Relaxed structures: Co4HfNbSi4

A uniaxial stress strained Co4HfNbSi4 along [100]. Positive strain is tensile. Indices refer to the conventional cell of the ordered crystal (Cmmm). On the tetragonal axes of the simpler crystal in which Nb and Hf aren't told apart, [100] is of the type <110>. The atoms and the rest of the lattice relaxed, so that the only stress is the imposed one.

Co4HfNbSi4 (Cmmm), relaxed in HSE12s:
{"group": "Cmmm", "cell": {"a": 5.145, "b": 9.484, "c": 5.148}, "sites": [["Co", "8m", 0.25, 0.25, 0.2489], ["Hf", "2c", 0, 0.5, 0.5], ["Nb", "2a", 0, 0, 0], ["Si", "4i", 0, 0.3772, 0], ["Si", "4j", 0, 0.1232, 0.5]]}

Co4HfNbSi4 (Cmmm), +0.8% uniaxial strain along [100], relaxed in r2SCAN:
{"group": "Cmmm", "cell": {"a": 5.203, "b": 9.593, "c": 5.158}, "sites": [["Co", "8m", 0.25, 0.25, 0.2485], ["Hf", "2c", 0, 0.5, 0.5], ["Nb", "2a", 0, 0, 0], ["Si", "4i", 0, 0.3795, 0], ["Si", "4j", 0, 0.1212, 0.5]]}

Co4HfNbSi4 (Cmmm), +0.8% uniaxial strain along [100], relaxed in PBEsol:
{"group": "Cmmm", "cell": {"a": 5.19, "b": 9.573, "c": 5.145}, "sites": [["Co", "8m", 0.25, 0.25, 0.2484], ["Hf", "2c", 0, 0.5, 0.5], ["Nb", "2a", 0, 0, 0], ["Si", "4i", 0, 0.3798, 0], ["Si", "4j", 0, 0.1209, 0.5]]}

Co4HfNbSi4 (Cmmm), +0.8% uniaxial strain along [100], relaxed in HSE12s:
{"group": "Cmmm", "cell": {"a": 5.186, "b": 9.462, "c": 5.144}, "sites": [["Co", "8m", 0.25, 0.25, 0.2489], ["Hf", "2c", 0, 0.5, 0.5], ["Nb", "2a", 0, 0, 0], ["Si", "4i", 0, 0.3769, 0], ["Si", "4j", 0, 0.1234, 0.5]]}

Co4HfNbSi4 (Cmmm), +0.8% uniaxial strain along [100], relaxed in HSE06:
{"group": "Cmmm", "cell": {"a": 5.191, "b": 9.529, "c": 5.148}, "sites": [["Co", "8m", 0.25, 0.25, 0.2486], ["Hf", "2c", 0, 0.5, 0.5], ["Nb", "2a", 0, 0, 0], ["Si", "4i", 0, 0.3779, 0], ["Si", "4j", 0, 0.1225, 0.5]]}

Co4HfNbSi4 (Cmmm), +1.6% uniaxial strain along [100], relaxed in r2SCAN:
{"group": "Cmmm", "cell": {"a": 5.244, "b": 9.569, "c": 5.153}, "sites": [["Co", "8m", 0.25, 0.25, 0.2485], ["Hf", "2c", 0, 0.5, 0.5], ["Nb", "2a", 0, 0, 0], ["Si", "4i", 0, 0.3792, 0], ["Si", "4j", 0, 0.1214, 0.5]]}

Co4HfNbSi4 (Cmmm), +1.6% uniaxial strain along [100], relaxed in PBEsol:
{"group": "Cmmm", "cell": {"a": 5.231, "b": 9.547, "c": 5.14}, "sites": [["Co", "8m", 0.25, 0.25, 0.2485], ["Hf", "2c", 0, 0.5, 0.5], ["Nb", "2a", 0, 0, 0], ["Si", "4i", 0, 0.3795, 0], ["Si", "4j", 0, 0.1212, 0.5]]}

Co4HfNbSi4 (Cmmm), +1.6% uniaxial strain along [100], relaxed in HSE12s:
{"group": "Cmmm", "cell": {"a": 5.227, "b": 9.44, "c": 5.14}, "sites": [["Co", "8m", 0.25, 0.25, 0.249], ["Hf", "2c", 0, 0.5, 0.5], ["Nb", "2a", 0, 0, 0], ["Si", "4i", 0, 0.3766, 0], ["Si", "4j", 0, 0.1236, 0.5]]}

Co4HfNbSi4 (Cmmm), +1.6% uniaxial strain along [100], relaxed in HSE06:
{"group": "Cmmm", "cell": {"a": 5.232, "b": 9.506, "c": 5.143}, "sites": [["Co", "8m", 0.25, 0.25, 0.2487], ["Hf", "2c", 0, 0.5, 0.5], ["Nb", "2a", 0, 0, 0], ["Si", "4i", 0, 0.3777, 0], ["Si", "4j", 0, 0.1227, 0.5]]}

Co4HfNbSi4 (Cmmm), +2.4% uniaxial strain along [100], relaxed in r2SCAN:
{"group": "Cmmm", "cell": {"a": 5.286, "b": 9.545, "c": 5.148}, "sites": [["Co", "8m", 0.25, 0.25, 0.2486], ["Hf", "2c", 0, 0.5, 0.5], ["Nb", "2a", 0, 0, 0], ["Si", "4i", 0, 0.3789, 0], ["Si", "4j", 0, 0.1217, 0.5]]}

Co4HfNbSi4 (Cmmm), +2.4% uniaxial strain along [100], relaxed in PBEsol:
{"group": "Cmmm", "cell": {"a": 5.272, "b": 9.52, "c": 5.136}, "sites": [["Co", "8m", 0.25, 0.25, 0.2485], ["Hf", "2c", 0, 0.5, 0.5], ["Nb", "2a", 0, 0, 0], ["Si", "4i", 0, 0.3792, 0], ["Si", "4j", 0, 0.1215, 0.5]]}

Co4HfNbSi4 (Cmmm), +2.4% uniaxial strain along [100], relaxed in HSE12s:
{"group": "Cmmm", "cell": {"a": 5.268, "b": 9.418, "c": 5.136}, "sites": [["Co", "8m", 0.25, 0.25, 0.249], ["Hf", "2c", 0, 0.5, 0.5], ["Nb", "2a", 0, 0, 0], ["Si", "4i", 0, 0.3763, 0], ["Si", "4j", 0, 0.1238, 0.5]]}

Co4HfNbSi4 (Cmmm), +2.4% uniaxial strain along [100], relaxed in HSE06:
{"group": "Cmmm", "cell": {"a": 5.273, "b": 9.484, "c": 5.138}, "sites": [["Co", "8m", 0.25, 0.25, 0.2487], ["Hf", "2c", 0, 0.5, 0.5], ["Nb", "2a", 0, 0, 0], ["Si", "4i", 0, 0.3774, 0], ["Si", "4j", 0, 0.1229, 0.5]]}

Co4HfNbSi4 (Cmmm), +2.4% uniaxial strain along [100], other dimensions held, relaxed in r2SCAN:
{"group": "Cmmm", "cell": {"a": 5.286, "b": 9.618, "c": 5.163}, "sites": [["Co", "8m", 0.25, 0.25, 0.2486], ["Hf", "2c", 0, 0.5, 0.5], ["Nb", "2a", 0, 0, 0], ["Si", "4i", 0, 0.379, 0], ["Si", "4j", 0, 0.1216, 0.5]]}

Co4HfNbSi4 (Cmmm), +2.4% uniaxial strain along [100], other dimensions held, relaxed in PBEsol:
{"group": "Cmmm", "cell": {"a": 5.272, "b": 9.599, "c": 5.149}, "sites": [["Co", "8m", 0.25, 0.25, 0.2485], ["Hf", "2c", 0, 0.5, 0.5], ["Nb", "2a", 0, 0, 0], ["Si", "4i", 0, 0.3793, 0], ["Si", "4j", 0, 0.1214, 0.5]]}

Co4HfNbSi4 (Cmmm), +2.4% uniaxial strain along [100], other dimensions held, relaxed in HSE12s:
{"group": "Cmmm", "cell": {"a": 5.268, "b": 9.485, "c": 5.148}, "sites": [["Co", "8m", 0.25, 0.25, 0.249], ["Hf", "2c", 0, 0.5, 0.5], ["Nb", "2a", 0, 0, 0], ["Si", "4i", 0, 0.3763, 0], ["Si", "4j", 0, 0.1237, 0.5]]}

Co4HfNbSi4 (Cmmm), +2.4% uniaxial strain along [100], other dimensions held, relaxed in HSE06:
{"group": "Cmmm", "cell": {"a": 5.273, "b": 9.551, "c": 5.153}, "sites": [["Co", "8m", 0.25, 0.25, 0.2487], ["Hf", "2c", 0, 0.5, 0.5], ["Nb", "2a", 0, 0, 0], ["Si", "4i", 0, 0.3774, 0], ["Si", "4j", 0, 0.123, 0.5]]}
